Relaxed structures: CsAcTe2

In CsAcTe2, a fraction x of the Cs atoms was replaced by K. Every composition used one cell of 12 atoms with 3 of these sites, and the atoms and the lattice relaxed.

CsAcTe2 (R-3m), relaxed in optB88-vdW (VASP):
{"group": "R-3m", "cell": {"a": 4.876, "c": 26.668}, "sites": [["Ac", "3b", 0, 0, 0.5], ["Cs", "3a", 0, 0, 0], ["Te", "6c", 0, 0, 0.2352]]}

CsAcTe2 (R-3m), relaxed in HISS+SOC (our DFT code):
{"group": "R-3m", "cell": {"a": 4.889, "c": 26.753}, "sites": [["Ac", "3b", 0, 0, 0.5], ["Cs", "3a", 0, 0, 0], ["Te", "6c", 0, 0, 0.2342]]}

Cs2KAc3Te6 (C2/m), relaxed in PBEsol (our DFT code):
{"group": "C2/m", "cell": {"a": 8.342, "b": 14.447, "c": 9.048, "beta": 107.92}, "sites": [["Ac", "2d", 0, 0.5, 0.5], ["Ac", "4h", 0, 0.1675, 0.5], ["Cs", "4g", 0, 0.3338, 0], ["K", "2a", 0, 0, 0], ["Te", "4i", 0.2319, 0, 0.7088], ["Te", "8j", 0.2389, 0.3355, 0.7099]]}

Cs2KAc3Te6 (C2/m), relaxed in optB88-vdW (VASP):
{"group": "C2/m", "cell": {"a": 8.429, "b": 14.596, "c": 9.118, "beta": 107.96}, "sites": [["Ac", "2d", 0, 0.5, 0.5], ["Ac", "4h", 0, 0.1677, 0.5], ["Cs", "4g", 0, 0.3338, 0], ["K", "2a", 0, 0, 0], ["Te", "4i", 0.2315, 0, 0.7109], ["Te", "8j", 0.2401, 0.336, 0.7119]]}

Cs2KAc3Te6 (C2/m), relaxed in HSE06 (VASP):
{"group": "C2/m", "cell": {"a": 8.457, "b": 14.644, "c": 9.188, "beta": 107.87}, "sites": [["Ac", "2d", 0, 0.5, 0.5], ["Ac", "4h", 0, 0.1673, 0.5], ["Cs", "4g", 0, 0.3336, 0], ["K", "2a", 0, 0, 0], ["Te", "4i", 0.2312, 0, 0.7069], ["Te", "8j", 0.238, 0.3355, 0.7074]]}

Cs2KAc3Te6 (C2/m), relaxed in HISS+SOC (our DFT code):
{"group": "C2/m", "cell": {"a": 8.445, "b": 14.626, "c": 9.17, "beta": 107.88}, "sites": [["Ac", "2d", 0, 0.5, 0.5], ["Ac", "4h", 0, 0.1672, 0.5], ["Cs", "4g", 0, 0.3336, 0], ["K", "2a", 0, 0, 0], ["Te", "4i", 0.2316, 0, 0.7077], ["Te", "8j", 0.2382, 0.3354, 0.7081]]}

CsK2Ac3Te6 (C2/m), relaxed in PBEsol (our DFT code):
{"group": "C2/m", "cell": {"a": 8.316, "b": 14.402, "c": 8.824, "beta": 108.34}, "sites": [["Ac", "2d", 0, 0.5, 0.5], ["Ac", "4h", 0, 0.1656, 0.5], ["Cs", "2a", 0, 0, 0], ["K", "4g", 0, 0.3327, 0], ["Te", "4i", 0.2443, 0, 0.7173], ["Te", "8j", 0.2361, 0.3308, 0.7158]]}

CsK2Ac3Te6 (C2/m), relaxed in HSE06 (VASP):
{"group": "C2/m", "cell": {"a": 8.424, "b": 14.587, "c": 8.965, "beta": 108.27}, "sites": [["Ac", "2d", 0, 0.5, 0.5], ["Ac", "4h", 0, 0.1658, 0.5], ["Cs", "2a", 0, 0, 0], ["K", "4g", 0, 0.3328, 0], ["Te", "4i", 0.2434, 0, 0.7146], ["Te", "8j", 0.2354, 0.3308, 0.7138]]}

CsK2Ac3Te6 (C2/m), relaxed in HISS+SOC (our DFT code):
{"group": "C2/m", "cell": {"a": 8.415, "b": 14.573, "c": 8.951, "beta": 108.28}, "sites": [["Ac", "2d", 0, 0.5, 0.5], ["Ac", "4h", 0, 0.1659, 0.5], ["Cs", "2a", 0, 0, 0], ["K", "4g", 0, 0.3328, 0], ["Te", "4i", 0.2433, 0, 0.7151], ["Te", "8j", 0.2357, 0.3309, 0.7144]]}

KAcTe2 (R-3m), relaxed in r2SCAN (our DFT code):
{"group": "R-3m", "cell": {"a": 4.85, "c": 24.594}, "sites": [["Ac", "3b", 0, 0, 0.5], ["K", "3a", 0, 0, 0], ["Te", "6c", 0, 0, 0.2417]]}

KAcTe2 (R-3m), relaxed in PBEsol (our DFT code):
{"group": "R-3m", "cell": {"a": 4.778, "c": 24.281}, "sites": [["Ac", "3b", 0, 0, 0.5], ["K", "3a", 0, 0, 0], ["Te", "6c", 0, 0, 0.2417]]}

KAcTe2 (started in R-3m), relaxed in HSE06 (VASP):
{"group": "C2/m", "cell": {"a": 8.38, "b": 4.837, "c": 8.701, "beta": 108.73}, "sites": [["Ac", "2d", 0, 0.5, 0.5], ["K", "2a", 0, 0, 0], ["Te", "4i", 0.2409, 0, 0.7226]]}

KAcTe2 (R-3m), relaxed in HISS+SOC (our DFT code):
{"group": "R-3m", "cell": {"a": 4.833, "c": 24.684}, "sites": [["Ac", "3b", 0, 0, 0.5], ["K", "3a", 0, 0, 0], ["Te", "6c", 0, 0, 0.241]]}
